Relaxed structures: HfV3C4

One point defect at a time was put into HfV3C4: V vacancy (site 1 of 2); Hf-on-V antisite (site 1 of 2); Hf-on-V antisite (site 2 of 2). The perfect cell has 32 atoms. Its lattice was held, and the atoms relaxed.

HfV3C4 (R-3m), relaxed in PBEsol:
{"group": "R-3m", "cell": {"a": 3.009, "c": 29.271}, "sites": [["C", "6c", 0, 0, 0.1271], ["C", "6c", 0, 0, 0.3813], ["Hf", "3a", 0, 0, 0], ["V", "3b", 0, 0, 0.5], ["V", "6c", 0, 0, 0.2456]]}

A neutral V vacancy (site 1 of 2) in HfV3C4 (R-3m), 32-atom cell, relaxed in r2SCAN:
{"group": "R3m", "cell": {"a": 6.06, "c": 29.46}, "sites": [["C", "3a", 0, 0, 0.1277], ["C", "3a", 0, 0, 0.3805], ["C", "3a", 0, 0, 0.6185], ["C", "3a", 0, 0, 0.8733], ["C", "9b", 0.0002, 0.5001, 0.1269], ["C", "9b", 0.0025, 0.5013, 0.3809], ["C", "9b", 0.0133, 0.5066, 0.6193], ["C", "9b", 0.1698, 0.3395, 0.2057], ["Hf", "3a", 0, 0, 0.0023], ["Hf", "9b", 0.0022, 0.5011, 0.9978], ["V", "3a", 0, 0, 0.4978], ["V", "3a", 0, 0, 0.7551], ["V", "9b", 0.167, 0.3341, 0.0876], ["V", "9b", 0.1696, 0.3391, 0.5798], ["V", "9b", 0.1713, 0.3427, 0.835]]}

A neutral V vacancy (site 1 of 2) in HfV3C4 (R-3m), 32-atom cell, relaxed in PBEsol:
{"group": "R3m", "cell": {"a": 6.018, "c": 29.271}, "sites": [["C", "3a", 0, 0, 0.127], ["C", "3a", 0, 0, 0.3818], ["C", "3a", 0, 0, 0.6192], ["C", "3a", 0, 0, 0.8724], ["C", "9b", 0.0041, 0.502, 0.1273], ["C", "9b", 0.1668, 0.3336, 0.2062], ["C", "9b", 0.1677, 0.3355, 0.9522], ["C", "9b", 0.1724, 0.3447, 0.7147], ["Hf", "3a", 0, 0, 0.998], ["Hf", "9b", 0.1676, 0.3352, 0.3353], ["V", "3a", 0, 0, 0.2448], ["V", "3a", 0, 0, 0.5019], ["V", "9b", 0.0005, 0.5002, 0.2456], ["V", "9b", 0.0046, 0.5023, 0.7537], ["V", "9b", 0.0082, 0.5041, 0.4985]]}

A neutral Hf-on-V antisite (site 1 of 2) in HfV3C4 (R-3m), 32-atom cell, relaxed in r2SCAN:
{"group": "R3m", "cell": {"a": 6.06, "c": 29.46}, "sites": [["C", "3a", 0, 0, 0.127], ["C", "3a", 0, 0, 0.3809], ["C", "3a", 0, 0, 0.6193], ["C", "3a", 0, 0, 0.8733], ["C", "9b", 0.002, 0.501, 0.3816], ["C", "9b", 0.0108, 0.5054, 0.621], ["C", "9b", 0.1669, 0.3337, 0.4596], ["C", "9b", 0.1738, 0.3477, 0.2044], ["Hf", "3a", 0, 0, 0.003], ["Hf", "3a", 0, 0, 0.2442], ["Hf", "9b", 0.167, 0.3339, 0.334], ["V", "3a", 0, 0, 0.4993], ["V", "3a", 0, 0, 0.7536], ["V", "9b", 0.0188, 0.5094, 0.4982], ["V", "9b", 0.1683, 0.3365, 0.5793], ["V", "9b", 0.1691, 0.3383, 0.0884]]}

A neutral Hf-on-V antisite (site 1 of 2) in HfV3C4 (R-3m), 32-atom cell, relaxed in PBEsol:
{"group": "R3m", "cell": {"a": 6.018, "c": 29.271}, "sites": [["C", "3a", 0, 0, 0.1267], ["C", "3a", 0, 0, 0.3811], ["C", "3a", 0, 0, 0.6189], ["C", "3a", 0, 0, 0.8728], ["C", "9b", 0.0004, 0.5002, 0.8737], ["C", "9b", 0.0139, 0.5069, 0.1291], ["C", "9b", 0.1675, 0.3351, 0.9514], ["C", "9b", 0.1725, 0.3449, 0.7126], ["Hf", "3a", 0, 0, 0.7556], ["Hf", "3a", 0, 0, 0.997], ["Hf", "9b", 0.0007, 0.5004, 0.9994], ["V", "3a", 0, 0, 0.2461], ["V", "3a", 0, 0, 0.5012], ["V", "9b", 0.0028, 0.5014, 0.7541], ["V", "9b", 0.0044, 0.5022, 0.2451], ["V", "9b", 0.1751, 0.3502, 0.8349]]}

A neutral Hf-on-V antisite (site 2 of 2) in HfV3C4 (R-3m), 32-atom cell, relaxed in r2SCAN:
{"group": "R-3m", "cell": {"a": 6.06, "c": 29.46}, "sites": [["C", "6c", 0, 0, 0.1194], ["C", "6c", 0, 0, 0.3735], ["C", "18h", 0.0018, 0.5009, 0.1196], ["C", "18h", 0.0127, 0.5063, 0.3749], ["Hf", "3a", 0, 0, 0], ["Hf", "3b", 0, 0, 0.5], ["Hf", "9d", 0, 0.5, 0.5], ["V", "6c", 0, 0, 0.2536], ["V", "9e", 0, 0.5, 0], ["V", "18h", 0.0052, 0.5026, 0.253]]}

A neutral Hf-on-V antisite (site 2 of 2) in HfV3C4 (R-3m), 32-atom cell, relaxed in PBEsol:
{"group": "R-3m", "cell": {"a": 6.018, "c": 29.271}, "sites": [["C", "6c", 0, 0, 0.1191], ["C", "6c", 0, 0, 0.3734], ["C", "18h", 0.0016, 0.5008, 0.1194], ["C", "18h", 0.0129, 0.5064, 0.3749], ["Hf", "3a", 0, 0, 0], ["Hf", "3b", 0, 0, 0.5], ["Hf", "9d", 0, 0.5, 0.5], ["V", "6c", 0, 0, 0.2532], ["V", "9e", 0, 0.5, 0], ["V", "18h", 0.0047, 0.5024, 0.2532]]}
